Relaxed structures: GeClI

In GeClI, every I atom was replaced by F or Br. Each began in the structure of GeClI, and the atoms and the lattice relaxed within its symmetry.

GeClF (Pnma), unstable to distortion according to a learned potential, relaxed in r2SCAN+rVV10:
{"group": "Pnma", "cell": {"a": 5.953, "b": 3.526, "c": 10.942}, "sites": [["Cl", "4c", 0.2401, 0.75, 0.0481], ["F", "4c", 0.014, 0.25, 0.2321], ["Ge", "4c", 0.1012, 0.25, 0.8454]]}

GeClF (Pnma), unstable to distortion according to a learned potential, relaxed in rVV10:
{"group": "Pnma", "cell": {"a": 6.202, "b": 3.575, "c": 10.63}, "sites": [["Cl", "4c", 0.2415, 0.75, 0.0381], ["F", "4c", 0.0332, 0.25, 0.2423], ["Ge", "4c", 0.0917, 0.25, 0.8397]]}

GeClBr (Pnma), relaxed in r2SCAN+rVV10:
{"group": "Pnma", "cell": {"a": 8.401, "b": 3.875, "c": 9.849}, "sites": [["Br", "4c", 0.015, 0.25, 0.3278], ["Cl", "4c", 0.1558, 0.75, 0.0554], ["Ge", "4c", 0.0895, 0.25, 0.8328]]}

GeClBr (Pnma), relaxed in rVV10:
{"group": "Pnma", "cell": {"a": 8.4, "b": 3.965, "c": 9.757}, "sites": [["Br", "4c", 0.0113, 0.25, 0.3313], ["Cl", "4c", 0.1584, 0.75, 0.0527], ["Ge", "4c", 0.0983, 0.25, 0.8336]]}

GeClBr (Pnma), held on the lattice of GeClI, relaxed in r2SCAN+rVV10:
{"group": "Pnma", "cell": {"a": 8.574, "b": 4.091, "c": 10.342}, "sites": [["Br", "4c", 0.0174, 0.25, 0.3088], ["Cl", "4c", 0.1563, 0.75, 0.0499], ["Ge", "4c", 0.0779, 0.25, 0.8394]]}

GeClBr (Pnma), held on the lattice of GeClI, relaxed in rVV10:
{"group": "Pnma", "cell": {"a": 8.557, "b": 4.154, "c": 10.331}, "sites": [["Br", "4c", 0.0146, 0.25, 0.3126], ["Cl", "4c", 0.1606, 0.75, 0.0463], ["Ge", "4c", 0.0834, 0.25, 0.8407]]}
